Crystal record: PbCd4S3Se2 (I4mm)

The starting structure is that of CdS (Fm-3m), with 1/5 of the Cd replaced by Pb and 2/5 of the S replaced by Se in one ordered arrangement.

How was it computed?
The geometry is from r2SCAN (VASP, 450 eV cutoff) under symmetry constraints. Values from PBEsol (VASP) and the machine-learned potential PET-OMAD-S follow a separate relaxation.

Computing times, on virtual CPUs of a shared Intel Xeon server
Method | k-points | One run
r2SCAN (VASP) | 7×7×7 | 4.7 min on 4 CPUs
PBEsol (VASP) | 7×7×7 | 3.7 min on 1 CPU
LAK (VASP) | 7×7×7 | 8.2 min on 2 CPUs
r2SCAN-L (VASP) | 7×7×7 | 2.6 min on 4 CPUs
HSEsol (VASP) | 4×4×4 | 17 min on 16 CPUs
HSE06 (VASP) | 8×8×8 | 88 min on 16 CPUs
PET-OMAD-S | n/a | under 1 s on 1 CPU
One run is the wall time to compute the 10-atom cell from scratch, at fixed geometry with those k-points, plus any analysis of its bands, orbitals and charges, which differs between methods. HSE06 (VASP) takes its exact exchange from every second k-point along each axis.

A machine-learned potential finds that this structure, once disturbed, distorts and gains at least 67 meV per atom. The formation energy's elemental references include the S8 molecule. The density of states is a broadened average over interpolated bands, and can be 20% or more from the value at the Fermi level itself.

Where are the atoms?
data_PbCd4S3Se2
_symmetry_space_group_name_H-M 'I4mm'
_symmetry_Int_Tables_number 107
_cell_length_a 4.046
_cell_length_b 4.046
_cell_length_c 27.918
_cell_angle_alpha 90
_cell_angle_beta 90
_cell_angle_gamma 90
loop_
_atom_site_label
_atom_site_fract_x
_atom_site_fract_y
_atom_site_fract_z
S1 0 0 0.907
S2 0 0 0.0958
S3 0 0 0.5008
Se1 0 0 0.3034
Se2 0 0 0.6941
Cd1 0 0 0.0014
Cd2 0 0 0.4064
Cd3 0 0 0.1921
Cd4 0 0 0.595
Pb1 0 0 0.8039

What is known of its stability?
At 0 K, PET-OMAD-S finds a vibration that is very soft or unstable.

What does the calculation predict?
Formation energy (eV/atom): r2SCAN gives −0.633, PBEsol gives −0.471, PET-OMAD-S gives −0.474
Volume per atom (Å³): r2SCAN gives 22.85, PBEsol gives 22.12, PET-OMAD-S gives 22.15
Density of states at E_F (states/eV per atom): r2SCAN gives 0.07, PBEsol gives 0.12

It has no band gap in r2SCAN, and the states at the Fermi level are mainly Cd s and Se p. It has none in HSE06 either.